Relaxed structures: V2Fe3Al

In V2Fe3Al, a fraction x of the Fe atoms was replaced by Co. Every composition used one cell of 12 atoms with 6 of these sites, and the atoms and the lattice relaxed.

V2Fe3Al (P4/mmm), spin-polarized, relaxed in optPBE-vdW (VASP):
{"group": "P4/mmm", "cell": {"a": 2.871, "c": 8.593}, "sites": [["Al", "1b", 0, 0, 0.5], ["Fe", "1c", 0.5, 0.5, 0], ["Fe", "2h", 0.5, 0.5, 0.325], ["V", "2g", 0, 0, 0.169]]}

V4Fe5CoAl2 (I4/mmm), spin-polarized, relaxed in r2SCAN (our DFT code) (doubtful):
{"group": "I4/mmm", "cell": {"a": 4.034, "c": 17.177}, "sites": [["Al", "4d", 0, 0.5, 0.25], ["Co", "2a", 0, 0, 0], ["Fe", "2b", 0, 0, 0.5], ["Fe", "4e", 0, 0, 0.1618], ["Fe", "4e", 0, 0, 0.3362], ["V", "8g", 0, 0.5, 0.0858]]}

V4Fe3Co3Al2 (I4/mmm), spin-polarized, relaxed in optPBE-vdW (VASP):
{"group": "I4/mmm", "cell": {"a": 4.052, "c": 17.4}, "sites": [["Al", "4d", 0, 0.5, 0.25], ["Co", "2b", 0, 0, 0.5], ["Co", "4e", 0, 0, 0.1674], ["Fe", "2a", 0, 0, 0], ["Fe", "4e", 0, 0, 0.3395], ["V", "8g", 0, 0.5, 0.0844]]}

V4Fe3Co3Al2 (I4/mmm), spin-polarized, relaxed in r2SCAN (our DFT code) (doubtful):
{"group": "I4/mmm", "cell": {"a": 4.044, "c": 17.251}, "sites": [["Al", "4d", 0, 0.5, 0.25], ["Co", "2b", 0, 0, 0.5], ["Co", "4e", 0, 0, 0.1678], ["Fe", "2a", 0, 0, 0], ["Fe", "4e", 0, 0, 0.34], ["V", "8g", 0, 0.5, 0.0844]]}

V4FeCo5Al2 (I4/mmm), spin-polarized, relaxed in r2SCAN (our DFT code):
{"group": "I4/mmm", "cell": {"a": 4.057, "c": 17.272}, "sites": [["Al", "4d", 0, 0.5, 0.25], ["Co", "2a", 0, 0, 0], ["Co", "4e", 0, 0, 0.1624], ["Co", "4e", 0, 0, 0.3366], ["Fe", "2b", 0, 0, 0.5], ["V", "8g", 0, 0.5, 0.0839]]}

V2Co3Al (P4/mmm), spin-polarized, relaxed in PBEsol (our DFT code):
{"group": "P4/mmm", "cell": {"a": 2.85, "c": 8.572}, "sites": [["Al", "1b", 0, 0, 0.5], ["Co", "1c", 0.5, 0.5, 0], ["Co", "2h", 0.5, 0.5, 0.3258], ["V", "2g", 0, 0, 0.1674]]}

V2Co3Al (P4/mmm), spin-polarized, relaxed in optPBE-vdW (VASP):
{"group": "P4/mmm", "cell": {"a": 2.89, "c": 8.68}, "sites": [["Al", "1b", 0, 0, 0.5], ["Co", "1c", 0.5, 0.5, 0], ["Co", "2h", 0.5, 0.5, 0.3263], ["V", "2g", 0, 0, 0.1679]]}

V2Co3Al (P4/mmm), spin-polarized, relaxed in HISS (our DFT code) (doubtful):
{"group": "P4/mmm", "cell": {"a": 2.921, "c": 8.727}, "sites": [["Al", "1b", 0, 0, 0.5], ["Co", "1c", 0.5, 0.5, 0], ["Co", "2h", 0.5, 0.5, 0.3292], ["V", "2g", 0, 0, 0.1675]]}
